Relaxed structures: KNbF6

In KNbF6, one Nb atom in 4 was replaced by Mo or Sn. All runs used one cell of 32 atoms, in which the atoms and the lattice relaxed.

KNbF6 (P42/mcm), relaxed in PBE (VASP):
{"group": "P4_2/mcm", "cell": {"a": 5.338, "c": 10.02}, "sites": [["F", "4j", 0.2549, 0.2549, 0.5], ["F", "8o", 0.1807, 0.1807, 0.1344], ["K", "2d", 0.5, 0.5, 0.25], ["Nb", "2a", 0, 0, 0]]}

Mo substituting for Nb in KNbF6 (P42/mcm), 1 in 4, spin-polarized, relaxed in PBE (VASP):
{"group": "Immm", "cell": {"a": 7.497, "b": 7.625, "c": 19.928}, "sites": [["F", "4e", 0.2422, 0.5, 0.5], ["F", "4f", 0.2431, 0.5, 0], ["F", "8l", 0, 0.1788, 0.4324], ["F", "8l", 0, 0.1807, 0.0653], ["F", "8l", 0, 0.2521, 0.2483], ["F", "8m", 0.1817, 0, 0.3165], ["F", "8m", 0.1821, 0, 0.1812], ["K", "4j", 0, 0.5, 0.1246], ["K", "4j", 0, 0.5, 0.3793], ["Mo", "2a", 0, 0, 0], ["Nb", "2c", 0, 0, 0.5], ["Nb", "4i", 0, 0, 0.2488]]}

Sn substituting for Nb in KNbF6 (P42/mcm), 1 in 4, spin-polarized, relaxed in PBE (VASP):
{"group": "Immm", "cell": {"a": 7.494, "b": 7.704, "c": 20.008}, "sites": [["F", "4e", 0.2319, 0.5, 0.5], ["F", "4f", 0.2432, 0.5, 0], ["F", "8l", 0, 0.177, 0.4326], ["F", "8l", 0, 0.1872, 0.0693], ["F", "8l", 0, 0.2495, 0.2465], ["F", "8m", 0.181, 0, 0.3151], ["F", "8m", 0.1835, 0, 0.1804], ["K", "4j", 0, 0.5, 0.1257], ["K", "4j", 0, 0.5, 0.3821], ["Nb", "2c", 0, 0, 0.5], ["Nb", "4i", 0, 0, 0.2474], ["Sn", "2a", 0, 0, 0]]}
